Crystal record: Sn2Cd3S5 (Imm2)

This crystal was built from Pb2Cd3S5 (Imm2; itself made from CdS by substitution) by replacing Pb by Sn.

How was it computed?
Structure relaxed by r2SCAN in the program VASP. Also run on that structure: the hybrid HSE06 (VASP). Relaxed separately: PBEsol (VASP) and the machine-learned potential PET-OMAD-S.

Computing times, on virtual CPUs of a shared AMD EPYC server
Method | k-points | One run
r2SCAN (VASP) | 6×6×6 | 4.3 min on 12 CPUs
PBEsol (VASP) | 6×6×6 | 3.9 min on 2 CPUs
HSE06 (VASP) | 4×4×4 | 23 min on 16 CPUs
PET-OMAD-S | n/a | under 1 s on 1 CPU
One run is the wall time to compute the 10-atom cell from scratch, at fixed geometry with those k-points, plus any analysis of its bands, orbitals and charges, which differs between methods.

A machine-learned potential finds that this structure, once disturbed, distorts and gains at least 23 meV per atom. The formation energy's elemental references include the S8 molecule.

Where are the atoms?
{"space_group": "Imm2 (No. 44)", "abc_angstrom": [4.161, 20.725, 6.383], "angles": [90, 90, 90], "sites": [["S", "4d", 0, 0.4121, 0.794], ["S", "2a", 0, 0, 0.8216], ["S", "4d", 0, 0.207, 0.6547], ["Cd", "4d", 0, 0.2919, 0.9361], ["Cd", "2b", 0, 0.5, 0.0768], ["Sn", "4d", 0, 0.1124, 0.041]]}

Cd has 4 S at 2.51 to 2.65 Å; Sn has 4 S at 2.68 to 3.15 Å.

What is known of its stability?
At 0 K, PET-OMAD-S finds it unstable against strain.

What does the calculation predict?
Band gap (eV): r2SCAN gives 1.46, HSE06 gives 1.88, PBEsol gives 1.08
Formation energy (eV/atom): r2SCAN gives −0.521, PBEsol gives −0.417, PET-OMAD-S gives −0.436
Volume per atom (Å³): r2SCAN gives 27.52, PBEsol gives 26.64, PET-OMAD-S gives 26.57
Harmonic-mean hole mass (m_e): r2SCAN gives 0.87, PBEsol gives 0.81

In r2SCAN the gap is indirect; the valence edge is mainly S p and Sn s.